Relaxed structures from a DFT study of InAs (F-43m) with Cd on 3.12% of the In sites (5.6×10²⁰ cm⁻³); periodic array of neutral dopants, at the undoped r2SCAN+rVV10 lattice

They can include metastable forms, forms that only their symmetry keeps from distorting, and reference structures, such as a clean host or a free molecule. Many lattices were held, and may come from another functional.

A doped cell (32 As, 1 Cd and 31 In atoms), relaxed in r2SCAN on the undoped crystal's lattice:
64
Lattice="12.1647 0 0 0 12.1647 0 0 0 12.1647" pbc="T T T"
In 6.083 -0.001 0.002
In 3.027 3.03 0.026
In 6.082 6.079 0.002
In 12.163 6.082 0.003
In 9.13 9.132 0.025
Cd 12.162 12.158 0.006
As 1.511 1.513 1.515
As 7.611 1.517 1.524
As 4.564 4.563 1.523
As 10.644 4.551 1.522
As 1.519 7.609 1.523
As 7.596 7.598 1.523
As 4.552 10.644 1.521
As 10.647 10.647 1.518
In 3.03 0.024 3.032
In 0.024 3.03 3.034
In 6.084 3.035 3.04
In 3.037 6.082 3.041
In 9.125 6.079 3.039
In 6.078 9.126 3.039
In 12.139 9.13 3.033
In 9.133 12.138 3.037
As 4.564 1.52 4.568
As 10.643 1.52 4.557
As 1.521 4.564 4.571
As 7.602 4.56 4.562
As 4.56 7.603 4.563
As 10.641 7.596 4.569
As 1.519 10.644 4.554
As 7.596 10.641 4.571
In 3.036 3.034 6.09
In 9.124 3.038 6.082
In 6.082 6.082 6.084
In 12.162 6.08 6.085
In 3.035 9.127 6.08
In 9.127 9.125 6.088
In 0 12.163 6.084
In 6.08 12.163 6.085
As 1.518 1.515 7.616
As 7.596 1.52 7.601
As 4.56 4.56 7.605
As 10.642 4.564 7.603
As 1.519 7.598 7.6
As 7.603 7.601 7.606
As 4.563 10.642 7.602
As 10.644 10.645 7.613
In 9.132 0.025 9.135
In 6.077 3.036 9.13
In 12.138 3.027 9.137
In 3.035 6.079 9.128
In 9.125 6.082 9.131
In 0.022 9.132 9.135
In 6.084 9.125 9.128
In 3.028 12.136 9.14
As 4.551 1.518 10.649
As 1.517 4.552 10.647
As 7.598 4.562 10.647
As 4.566 7.595 10.644
As 10.644 7.61 10.647
As 7.61 10.644 10.645
As 10.651 1.509 10.656
As 1.512 10.646 10.656
In 9.134 3.027 12.145
In 3.032 9.129 12.143
